Computed properties of InGa2Al3AsP5 (Cm)

This crystal was modelled from InGa2Al3As6 (Cm; itself made from GaAs by substitution) by replacing 83.3% of the As by P in an ordered pattern.

Method
The geometry is from PBEsol (420 eV cutoff) under symmetry constraints. Values from the machine-learned potential PET-OMat-S and r2SCAN follow a separate relaxation.

The formation energy's elemental references include orthorhombic P.

Structure
The crystal is monoclinic (Cm). Its primitive cell in fractional coordinates:
a, b, c = 3.925, 7.561, 9.352 Å; α, β, γ = 105.17°, 90°, 105.04°
Al 0.7793 0.5585 0.5526
Al 0.0552 0.1104 0.6153
Al 0.1117 0.2234 0.2226
Ga 0.386 0.772 0.2782
Ga 0.4461 0.8922 0.8896
As 0.985 0.97 0.3489
P 0.2636 0.5272 0.4015
P 0.6502 0.3003 0.6654
P 0.9308 0.8617 0.7379
P 0.3288 0.6576 0.0193
P 0.5932 0.1864 0.0745
In 0.7221 0.4443 0.9421

Properties
Property | PBEsol | PET-OMat-S | r2SCAN
Band gap (eV) | 1.34 | n/a | 1.79
Formation energy (eV/atom) | −0.419 | −0.453 | −0.571
Volume per atom (Å³) | 21.50 | 22.18 | 21.66
Mean static permittivity | 11.9 | n/a | n/a
Bulk modulus (GPa) | 80 | 72 | n/a

In PBEsol the gap is direct; the valence edge is mainly P p and As p.

Stability
At 0 K, PBEsol finds no imaginary vibration at the zone centre. Its PBEsol energy of mixing from InGa2Al3As6 and InGa2Al3P6 in the Cm structure is +6 meV/atom.

Computing times, on virtual CPUs of a shared Intel Xeon (Granite Rapids) server
Method | k-points | One run
PBEsol | 6×6×3 | 2.1 min on 1 CPU
r2SCAN | 6×6×3 | 99 s on 1 CPU
PET-OMat-S | n/a | under 1 s on 1 CPU
One run is the wall time to compute the 12-atom cell from scratch, at fixed geometry with those k-points, plus any analysis of its bands, orbitals and charges, which differs between methods.